Relaxed structures: Ti2Sn

In Ti2Sn, one Sn atom in 12 was replaced by Be, Ca or Y. All runs used one cell of 36 atoms, in which the atoms and the lattice relaxed.

Be substituting for Sn in Ti2Sn (P63/mmc), 1 in 12, relaxed in r2SCAN:
{"group": "P-62m", "cell": {"a": 8.135, "c": 11.221}, "sites": [["Be", "1b", 0, 0, 0.5], ["Sn", "1a", 0, 0, 0], ["Sn", "2c", "1/3", "2/3", 0], ["Sn", "2d", "1/3", "2/3", 0.5], ["Sn", "6i", 0, 0.6674, 0.2507], ["Ti", "2e", 0, 0, 0.2674], ["Ti", "3f", 0, 0.6665, 0], ["Ti", "3g", 0, 0.6901, 0.5], ["Ti", "4h", "1/3", "2/3", 0.2488], ["Ti", "6i", 0, 0.3306, 0.375], ["Ti", "6i", 0, 0.331, 0.1252]]}

Be substituting for Sn in Ti2Sn (P63/mmc), 1 in 12, relaxed in PBEsol:
{"group": "P-62m", "cell": {"a": 8.075, "c": 11.101}, "sites": [["Be", "1a", 0, 0, 0], ["Sn", "1b", 0, 0, 0.5], ["Sn", "2c", "1/3", "2/3", 0], ["Sn", "2d", "1/3", "2/3", 0.5], ["Sn", "6i", 0, 0.3326, 0.2494], ["Ti", "2e", 0, 0, 0.2318], ["Ti", "3f", 0, 0.3083, 0], ["Ti", "3g", 0, 0.3334, 0.5], ["Ti", "4h", "1/3", "2/3", 0.2511], ["Ti", "6i", 0, 0.6687, 0.3748], ["Ti", "6i", 0, 0.6696, 0.1251]]}

Be substituting for Sn in Ti2Sn (P63/mmc), 1 in 12, relaxed in HSE06:
{"group": "P-62m", "cell": {"a": 8.089, "c": 11.215}, "sites": [["Be", "1a", 0, 0, 0], ["Sn", "1b", 0, 0, 0.5], ["Sn", "2c", "1/3", "2/3", 0], ["Sn", "2d", "1/3", "2/3", 0.5], ["Sn", "6i", 0, 0.3331, 0.249], ["Ti", "2e", 0, 0, 0.2356], ["Ti", "3f", 0, 0.3123, 0], ["Ti", "3g", 0, 0.3334, 0.5], ["Ti", "4h", "1/3", "2/3", 0.2512], ["Ti", "6i", 0, 0.6696, 0.3747], ["Ti", "6i", 0, 0.6706, 0.1246]]}

Ca substituting for Sn in Ti2Sn (P63/mmc), 1 in 12, relaxed in r2SCAN:
{"group": "P-62m", "cell": {"a": 8.228, "c": 11.318}, "sites": [["Ca", "1b", 0, 0, 0.5], ["Sn", "1a", 0, 0, 0], ["Sn", "2c", "1/3", "2/3", 0], ["Sn", "2d", "1/3", "2/3", 0.5], ["Sn", "6i", 0, 0.6719, 0.2519], ["Ti", "2e", 0, 0, 0.2393], ["Ti", "3f", 0, 0.6663, 0], ["Ti", "3g", 0, 0.6624, 0.5], ["Ti", "4h", "1/3", "2/3", 0.2481], ["Ti", "6i", 0, 0.3362, 0.1232], ["Ti", "6i", 0, 0.3468, 0.372]]}

Ca substituting for Sn in Ti2Sn (P63/mmc), 1 in 12, relaxed in PBEsol:
{"group": "P-62m", "cell": {"a": 8.163, "c": 11.193}, "sites": [["Ca", "1a", 0, 0, 0], ["Sn", "1b", 0, 0, 0.5], ["Sn", "2c", "1/3", "2/3", 0], ["Sn", "2d", "1/3", "2/3", 0.5], ["Sn", "6i", 0, 0.3285, 0.2485], ["Ti", "2e", 0, 0, 0.2599], ["Ti", "3f", 0, 0.3372, 0], ["Ti", "3g", 0, 0.3336, 0.5], ["Ti", "4h", "1/3", "2/3", 0.2518], ["Ti", "6i", 0, 0.6541, 0.1284], ["Ti", "6i", 0, 0.6641, 0.377]]}

Ca substituting for Sn in Ti2Sn (P63/mmc), 1 in 12, relaxed in HSE06:
{"group": "P-62m", "cell": {"a": 8.186, "c": 11.31}, "sites": [["Ca", "1b", 0, 0, 0.5], ["Sn", "1a", 0, 0, 0], ["Sn", "2c", "1/3", "2/3", 0], ["Sn", "2d", "1/3", "2/3", 0.5], ["Sn", "6i", 0, 0.672, 0.2523], ["Ti", "2e", 0, 0, 0.2382], ["Ti", "3f", 0, 0.6658, 0], ["Ti", "3g", 0, 0.6617, 0.5], ["Ti", "4h", "1/3", "2/3", 0.2484], ["Ti", "6i", 0, 0.3365, 0.124], ["Ti", "6i", 0, 0.3475, 0.3729]]}

Y substituting for Sn in Ti2Sn (P63/mmc), 1 in 12, relaxed in r2SCAN:
{"group": "P-62m", "cell": {"a": 8.226, "c": 11.316}, "sites": [["Sn", "1b", 0, 0, 0.5], ["Sn", "2c", "1/3", "2/3", 0], ["Sn", "2d", "1/3", "2/3", 0.5], ["Sn", "6i", 0, 0.3288, 0.2487], ["Ti", "2e", 0, 0, 0.2606], ["Ti", "3f", 0, 0.3367, 0], ["Ti", "3g", 0, 0.3338, 0.5], ["Ti", "4h", "1/3", "2/3", 0.2513], ["Ti", "6i", 0, 0.6545, 0.1278], ["Ti", "6i", 0, 0.6634, 0.3768], ["Y", "1a", 0, 0, 0]]}

Y substituting for Sn in Ti2Sn (P63/mmc), 1 in 12, relaxed in PBEsol:
{"group": "P-62m", "cell": {"a": 8.157, "c": 11.2}, "sites": [["Sn", "1b", 0, 0, 0.5], ["Sn", "2c", "1/3", "2/3", 0], ["Sn", "2d", "1/3", "2/3", 0.5], ["Sn", "6i", 0, 0.3292, 0.249], ["Ti", "2e", 0, 0, 0.2598], ["Ti", "3f", 0, 0.3355, 0], ["Ti", "3g", 0, 0.3336, 0.5], ["Ti", "4h", "1/3", "2/3", 0.2512], ["Ti", "6i", 0, 0.6551, 0.1281], ["Ti", "6i", 0, 0.664, 0.3769], ["Y", "1a", 0, 0, 0]]}

Y substituting for Sn in Ti2Sn (P63/mmc), 1 in 12, relaxed in HSE06:
{"group": "P-62m", "cell": {"a": 8.188, "c": 11.293}, "sites": [["Sn", "1a", 0, 0, 0], ["Sn", "2c", "1/3", "2/3", 0], ["Sn", "2d", "1/3", "2/3", 0.5], ["Sn", "6i", 0, 0.6714, 0.2516], ["Ti", "2e", 0, 0, 0.2386], ["Ti", "3f", 0, 0.6656, 0], ["Ti", "3g", 0, 0.6621, 0.5], ["Ti", "4h", "1/3", "2/3", 0.2489], ["Ti", "6i", 0, 0.3377, 0.1237], ["Ti", "6i", 0, 0.346, 0.3728], ["Y", "1b", 0, 0, 0.5]]}
